Computed properties of Cr2Zr2C3Si (P3m1)

Cr2Zr2C3Si was built from Cr2Nb2C3Si (P3m1; itself made from Nb4AlC3 by substitution) by replacing Nb by Zr.

How was it computed?
We optimised the atoms and lattice with plane-wave LDA in GPAW, keeping the symmetry. For comparison we relaxed it with the machine-learned potential SevenNet-0.

Computing times, on virtual CPUs of a shared server
Method | k-points | One run
LDA (GPAW) | 11×11×2 | 22 min on 8 CPUs
SevenNet-0 | n/a | under 1 s on 1 CPU
One run is the wall time to compute the 16-atom cell from scratch, at fixed geometry with those k-points, plus any analysis of its bands, orbitals and charges, which differs between methods.

The formation energy's elemental references include diamond-cubic C. The spins were started parallel, and another order may lie lower.

Where are the atoms?
The crystal is trigonal (P3m1). Its primitive cell in POSCAR format:
Cr2Zr2C3Si
1.0
-1.5605 2.7029 0
-1.5605 -2.7029 0
0 0 21.778
C Si Cr Zr
6 2 4 4
Direct
0.3333 0.6667 0.886
0.6667 0.3333 0.3941
0.6667 0.3333 0.0806
0 0 0.522
0.3333 0.6667 0.6181
0 0 0.9836
0.3333 0.6667 0.2381
0.6667 0.3333 0.7732
0 0 0.852
0.6667 0.3333 0.9407
0.3333 0.6667 0.0331
0.6667 0.3333 0.569
0 0 0.336
0 0 0.1388
0 0 0.6753
0.3333 0.6667 0.4595

What does the calculation predict?
Property | Method and value
Formation energy (eV/atom) | LDA gives −0.344, SevenNet-0 gives −0.382
Spin moment per atom (μB) | LDA gives 0.16
Volume per atom (Å³) | LDA gives 11.48, SevenNet-0 gives 12.08
Bulk modulus (GPa) | SevenNet-0 gives 217

It has no band gap in LDA, and the states at the Fermi level are mainly Cr d. Local-orbital PBE in the program CP2K has no result, as it failed a test of convergence.

What is known of its stability?
At 0 K, SevenNet-0 finds it unstable, with imaginary vibration in a supercell of 64 atoms (down to 132i cm⁻¹).